Relaxed structures: Mo5Cr4

The amount of W in Mo5Cr4 was varied, by putting it in place of one Mo atom (14-fold site) in cells of 27, 18 and 9 atoms. In each cell the atoms and the lattice relaxed.

Mo5Cr4 (I4/mmm), relaxed in r2SCAN+rVV10:
{"group": "I4/mmm", "cell": {"a": 9.047, "c": 3.031}, "sites": [["Cr", "8i", 0, 0.3437, 0], ["Mo", "2a", 0, 0, 0], ["Mo", "8h", 0.1689, 0.1689, 0.5]]}

Mo5Cr4 (I4/mmm), relaxed in HSE06:
{"group": "I4/mmm", "cell": {"a": 9.024, "c": 3.02}, "sites": [["Cr", "8i", 0, 0.3445, 0], ["Mo", "2a", 0, 0, 0], ["Mo", "8h", 0.1689, 0.1689, 0.5]]}

W substituting for Mo (14-fold site) in Mo5Cr4 (I4/mmm), 6.67% W, relaxed in r2SCAN:
{"group": "Fmm2", "cell": {"a": 9.118, "b": 12.814, "c": 12.83}, "sites": [["Cr", "8c", 0, 0.1717, 0.8388], ["Cr", "8c", 0, 0.1719, 0.4947], ["Cr", "16e", 0.1665, 0.1717, 0.9948], ["Cr", "16e", 0.1666, 0.1721, 0.3387], ["Mo", "4a", 0, 0, 0.3359], ["Mo", "4a", 0, 0, 0.6664], ["Mo", "8c", 0, 0.169, 0.1667], ["Mo", "8d", 0.1669, 0, 0.1669], ["Mo", "8d", 0.1669, 0, 0.4975], ["Mo", "8d", 0.1671, 0, 0.8351], ["Mo", "16e", 0.1666, 0.1692, 0.6666], ["W", "4a", 0, 0, 0.9977]]}

W substituting for Mo (14-fold site) in Mo5Cr4 (I4/mmm), 6.67% W, relaxed in PBEsol:
{"group": "Fmm2", "cell": {"a": 9.061, "b": 12.738, "c": 12.755}, "sites": [["Cr", "8c", 0, 0.1717, 0.8387], ["Cr", "8c", 0, 0.1717, 0.4948], ["Cr", "16e", 0.1666, 0.172, 0.3386], ["Cr", "16e", 0.1666, 0.1717, 0.9949], ["Mo", "4a", 0, 0, 0.3358], ["Mo", "4a", 0, 0, 0.6664], ["Mo", "8c", 0, 0.169, 0.1667], ["Mo", "8d", 0.1668, 0, 0.4976], ["Mo", "8d", 0.1669, 0, 0.167], ["Mo", "8d", 0.1671, 0, 0.835], ["Mo", "16e", 0.1666, 0.1691, 0.6666], ["W", "4a", 0, 0, 0.9978]]}

W substituting for Mo (14-fold site) in Mo5Cr4 (I4/mmm), 6.67% W, relaxed in r2SCAN+rVV10:
{"group": "Fmm2", "cell": {"a": 9.098, "b": 12.783, "c": 12.8}, "sites": [["Cr", "8c", 0, 0.1717, 0.8388], ["Cr", "8c", 0, 0.1719, 0.4947], ["Cr", "16e", 0.1666, 0.1717, 0.9948], ["Cr", "16e", 0.1666, 0.1721, 0.3387], ["Mo", "4a", 0, 0, 0.3359], ["Mo", "4a", 0, 0, 0.6664], ["Mo", "8c", 0, 0.1689, 0.1667], ["Mo", "8d", 0.1669, 0, 0.1669], ["Mo", "8d", 0.1669, 0, 0.4976], ["Mo", "8d", 0.1671, 0, 0.8351], ["Mo", "16e", 0.1666, 0.1691, 0.6666], ["W", "4a", 0, 0, 0.9978]]}

W substituting for Mo (14-fold site) in Mo5Cr4 (I4/mmm), 6.67% W, relaxed in HSE06:
{"group": "Fmm2", "cell": {"a": 9.066, "b": 12.758, "c": 12.777}, "sites": [["Cr", "8c", 0, 0.172, 0.839], ["Cr", "8c", 0, 0.1721, 0.4944], ["Cr", "16e", 0.1666, 0.1724, 0.3389], ["Cr", "16e", 0.1666, 0.1721, 0.9945], ["Mo", "4a", 0, 0, 0.3359], ["Mo", "4a", 0, 0, 0.6664], ["Mo", "8c", 0, 0.169, 0.1667], ["Mo", "8d", 0.1669, 0, 0.4976], ["Mo", "8d", 0.167, 0, 0.1671], ["Mo", "8d", 0.1672, 0, 0.835], ["Mo", "16e", 0.1666, 0.1692, 0.6666], ["W", "4a", 0, 0, 0.9977]]}

W substituting for Mo (14-fold site) in Mo5Cr4 (I4/mmm), 10% W, relaxed in r2SCAN:
18
Lattice="0.0001 -0.0049 -6.0816 4.5387 4.5403 1.524 4.5291 -4.5307 -1.5241" pbc="T T T"
Mo 2.998 -3.001 -6.084
Mo 0.002 -0.003 -6.079
Mo 1.532 -1.536 -4.562
Cr 4.531 -1.413 -4.563
Cr 4.534 1.42 -4.56
Mo 1.53 1.526 -4.556
Mo 0.001 -0.002 -3.043
Cr 3.12 -0.002 -3.041
Cr 5.953 0.003 -3.04
Mo 3.004 3.002 -3.038
Cr 4.537 -1.411 -1.523
Cr 4.534 1.423 -1.518
Mo 1.528 1.528 -1.523
Mo 7.536 1.537 -1.519
Cr 3.119 0.008 0
Cr 5.953 0.005 -0.001
W 3.006 3.006 0.002
Mo 6.068 3.008 0.002

W substituting for Mo (14-fold site) in Mo5Cr4 (I4/mmm), 10% W, relaxed in PBEsol:
18
Lattice="0.0005 -0.007 -6.0449 4.5107 4.5135 1.5161 4.5011 -4.5036 -1.5168" pbc="T T T"
Mo 2.98 -2.985 -6.048
Mo 0.002 -0.005 -6.042
Mo 1.522 -1.528 -4.536
Cr 4.503 -1.407 -4.536
Cr 4.507 1.411 -4.532
Mo 1.52 1.514 -4.528
Mo 0.001 -0.003 -3.025
Cr 3.1 -0.003 -3.023
Cr 5.917 0.002 -3.023
Mo 2.986 2.982 -3.02
Cr 4.508 -1.404 -1.514
Cr 4.506 1.415 -1.509
Mo 1.518 1.517 -1.513
Mo 7.49 1.528 -1.51
Cr 3.099 0.007 0
Cr 5.917 0.005 -0.001
W 2.988 2.989 0.003
Mo 6.031 2.99 0.003

W substituting for Mo (14-fold site) in Mo5Cr4 (I4/mmm), 10% W, relaxed in r2SCAN+rVV10:
18
Lattice="0.0001 -0.0053 -6.0676 4.528 4.5298 1.5208 4.5185 -4.5202 -1.5209" pbc="T T T"
Mo 2.991 -2.995 -6.07
Mo 0.002 -0.004 -6.065
Mo 1.528 -1.532 -4.552
Cr 4.52 -1.41 -4.553
Cr 4.524 1.416 -4.549
Mo 1.526 1.522 -4.545
Mo 0.001 -0.002 -3.036
Cr 3.113 -0.002 -3.034
Cr 5.939 0.002 -3.034
Mo 2.997 2.995 -3.031
Cr 4.526 -1.408 -1.52
Cr 4.523 1.419 -1.514
Mo 1.525 1.524 -1.519
Mo 7.519 1.533 -1.516
Cr 3.112 0.008 0
Cr 5.939 0.005 -0.001
W 2.999 2.999 0.003
Mo 6.053 3.001 0.002

W substituting for Mo (14-fold site) in Mo5Cr4 (I4/mmm), 10% W, relaxed in HSE06:
18
Lattice="-0.0003 0.0033 -6.0498 4.5186 4.5195 1.5102 4.5079 -4.5089 -1.5098" pbc="T T T"
Mo 2.983 -2.98 -6.048
Mo 0.002 0.006 -6.047
Mo 1.525 -1.523 -4.536
Cr 4.509 -1.395 -4.538
Cr 4.515 1.414 -4.536
Mo 1.522 1.525 -4.533
Mo 0.002 0.003 -3.028
Cr 3.11 0.003 -3.025
Cr 5.919 0.008 -3.025
Mo 2.99 2.994 -3.026
Cr 4.515 -1.397 -1.514
Cr 4.514 1.413 -1.511
Mo 1.521 1.522 -1.518
Mo 7.502 1.533 -1.513
Cr 3.11 0.007 0.001
Cr 5.92 0.007 0.001
W 2.993 2.994 -0.001
Mo 6.04 2.996 -0.001

W substituting for Mo (14-fold site) in Mo5Cr4 (I4/mmm), 20% W, relaxed in r2SCAN:
9
Lattice="0 0 -3.0419 -4.5466 -4.5466 -1.521 -4.5293 4.5293 -1.521" pbc="T T T"
Cr -4.537 1.415 -4.563
Mo -3.019 -3.019 -3.042
Cr -5.954 -0.009 -3.042
Cr -3.114 -0.007 -3.042
Mo -2.999 2.997 -3.042
Mo -4.544 -4.544 -1.521
W -1.536 -1.536 -1.521
Cr -4.539 -1.425 -1.521
Mo -1.532 1.531 -1.521

W substituting for Mo (14-fold site) in Mo5Cr4 (I4/mmm), 20% W, relaxed in PBEsol:
9
Lattice="0 0 -3.0243 -4.5198 -4.5198 -1.5121 -4.5011 4.5011 -1.5121" pbc="T T T"
Mo -3.003 -3.003 -3.024
Cr -5.919 -0.012 -3.024
Cr -3.094 -0.007 -3.024
Mo -2.98 2.98 -3.024
Mo -4.517 -4.517 -1.512
W -1.527 -1.527 -1.512
Cr -4.513 -1.418 -1.512
Cr -4.508 1.407 -1.512
Mo -1.522 1.521 -1.512

W substituting for Mo (14-fold site) in Mo5Cr4 (I4/mmm), 20% W, relaxed in r2SCAN+rVV10:
9
Lattice="0 0 -3.035 -4.5359 -4.5359 -1.5175 -4.5186 4.5186 -1.5175" pbc="T T T"
Cr -4.526 1.412 -4.552
Mo -3.012 -3.012 -3.035
Cr -5.94 -0.01 -3.035
Cr -3.107 -0.007 -3.035
Mo -2.992 2.991 -3.035
Mo -4.534 -4.534 -1.517
W -1.532 -1.532 -1.517
Cr -4.528 -1.421 -1.517
Mo -1.528 1.527 -1.517

W substituting for Mo (14-fold site) in Mo5Cr4 (I4/mmm), 20% W, relaxed in HSE06:
9
Lattice="0 0 -3.025 -4.5272 -4.5272 -1.5125 -4.5088 4.5088 -1.5125" pbc="T T T"
Mo -3.008 -3.008 -3.025
Cr -5.922 -0.011 -3.025
Cr -3.109 -0.006 -3.025
Mo -2.985 2.984 -3.025
Mo -4.523 -4.523 -1.512
W -1.529 -1.529 -1.512
Cr -4.52 -1.413 -1.512
Cr -4.515 1.4 -1.512
Mo -1.524 1.524 -1.512
